Relaxed structures: Sc2CF2

Biaxial strain was applied to Sc2CF2 in the (0001) plane. Positive strain is tensile. Indices refer to the conventional cell of the ordered crystal (R-3m). The atoms and the rest of the lattice relaxed, so that the only stress is the imposed one.

Sc2CF2 (R-3m), relaxed in rVV10 (our DFT code):
{"group": "R-3m", "cell": {"a": 3.287, "c": 21.281}, "sites": [["C", "3a", 0, 0, 0], ["F", "6c", 0, 0, 0.22], ["Sc", "6c", 0, 0, 0.3931]]}

Sc2CF2 (R-3m), relaxed in r2SCAN+D3(BJ) (our DFT code):
{"group": "R-3m", "cell": {"a": 3.257, "c": 21.152}, "sites": [["C", "3a", 0, 0, 0], ["F", "6c", 0, 0, 0.2205], ["Sc", "6c", 0, 0, 0.393]]}

Sc2CF2 (R-3m), relaxed in vdW-DF2 (SIESTA):
{"group": "R-3m", "cell": {"a": 3.335, "c": 21.62}, "sites": [["C", "3a", 0, 0, 0], ["F", "6c", 0, 0, 0.2206], ["Sc", "6c", 0, 0, 0.3928]]}

Sc2CF2 (R-3m), +0.75% biaxial strain in the (0001) plane, relaxed in HSE06+D3 (VASP):
{"group": "R-3m", "cell": {"a": 3.287, "c": 21.509}, "sites": [["C", "3a", 0, 0, 0], ["F", "6c", 0, 0, 0.2229], ["Sc", "6c", 0, 0, 0.3916]]}

Sc2CF2 (R-3m), +0.75% biaxial strain in the (0001) plane, relaxed in rVV10 (our DFT code):
{"group": "R-3m", "cell": {"a": 3.312, "c": 21.178}, "sites": [["C", "3a", 0, 0, 0], ["F", "6c", 0, 0, 0.2201], ["Sc", "6c", 0, 0, 0.3932]]}

Sc2CF2 (R-3m), +0.75% biaxial strain in the (0001) plane, relaxed in r2SCAN+D3(BJ) (our DFT code):
{"group": "R-3m", "cell": {"a": 3.282, "c": 21.059}, "sites": [["C", "3a", 0, 0, 0], ["F", "6c", 0, 0, 0.2206], ["Sc", "6c", 0, 0, 0.3931]]}

Sc2CF2 (R-3m), +1.5% biaxial strain in the (0001) plane, relaxed in HSE06+D3 (VASP):
{"group": "R-3m", "cell": {"a": 3.311, "c": 21.439}, "sites": [["C", "3a", 0, 0, 0], ["F", "6c", 0, 0, 0.2231], ["Sc", "6c", 0, 0, 0.3916]]}

Sc2CF2 (R-3m), +1.5% biaxial strain in the (0001) plane, relaxed in rVV10 (our DFT code):
{"group": "R-3m", "cell": {"a": 3.337, "c": 21.075}, "sites": [["C", "3a", 0, 0, 0], ["F", "6c", 0, 0, 0.2201], ["Sc", "6c", 0, 0, 0.3933]]}

Sc2CF2 (R-3m), +1.5% biaxial strain in the (0001) plane, relaxed in r2SCAN+D3(BJ) (our DFT code):
{"group": "R-3m", "cell": {"a": 3.306, "c": 20.964}, "sites": [["C", "3a", 0, 0, 0], ["F", "6c", 0, 0, 0.2207], ["Sc", "6c", 0, 0, 0.3932]]}

Sc2CF2 (R-3m), +2.25% biaxial strain in the (0001) plane, relaxed in HSE06+D3 (VASP):
{"group": "R-3m", "cell": {"a": 3.335, "c": 21.371}, "sites": [["C", "3a", 0, 0, 0], ["F", "6c", 0, 0, 0.2232], ["Sc", "6c", 0, 0, 0.3916]]}

Sc2CF2 (R-3m), +2.25% biaxial strain in the (0001) plane, relaxed in rVV10 (our DFT code):
{"group": "R-3m", "cell": {"a": 3.361, "c": 20.973}, "sites": [["C", "3a", 0, 0, 0], ["F", "6c", 0, 0, 0.2202], ["Sc", "6c", 0, 0, 0.3934]]}

Sc2CF2 (R-3m), +2.25% biaxial strain in the (0001) plane, relaxed in r2SCAN+D3(BJ) (our DFT code):
{"group": "R-3m", "cell": {"a": 3.33, "c": 20.87}, "sites": [["C", "3a", 0, 0, 0], ["F", "6c", 0, 0, 0.2208], ["Sc", "6c", 0, 0, 0.3933]]}

Sc2CF2 (R-3m), +2.25% biaxial strain in the (0001) plane, relaxed in vdW-DF2 (SIESTA):
{"group": "R-3m", "cell": {"a": 3.41, "c": 21.337}, "sites": [["C", "3a", 0, 0, 0], ["F", "6c", 0, 0, 0.2208], ["Sc", "6c", 0, 0, 0.3931]]}

Sc2CF2 (R-3m), +2.25% biaxial strain in the (0001) plane, other dimensions held, relaxed in HSE06+D3 (VASP):
{"group": "R-3m", "cell": {"a": 3.335, "c": 21.598}, "sites": [["C", "3a", 0, 0, 0], ["F", "6c", 0, 0, 0.2242], ["Sc", "6c", 0, 0, 0.3911]]}

Sc2CF2 (R-3m), +2.25% biaxial strain in the (0001) plane, other dimensions held, relaxed in rVV10 (our DFT code):
{"group": "R-3m", "cell": {"a": 3.361, "c": 21.281}, "sites": [["C", "3a", 0, 0, 0], ["F", "6c", 0, 0, 0.2216], ["Sc", "6c", 0, 0, 0.3927]]}

Sc2CF2 (R-3m), +2.25% biaxial strain in the (0001) plane, other dimensions held, relaxed in r2SCAN+D3(BJ) (our DFT code):
{"group": "R-3m", "cell": {"a": 3.33, "c": 21.157}, "sites": [["C", "3a", 0, 0, 0], ["F", "6c", 0, 0, 0.2221], ["Sc", "6c", 0, 0, 0.3925]]}
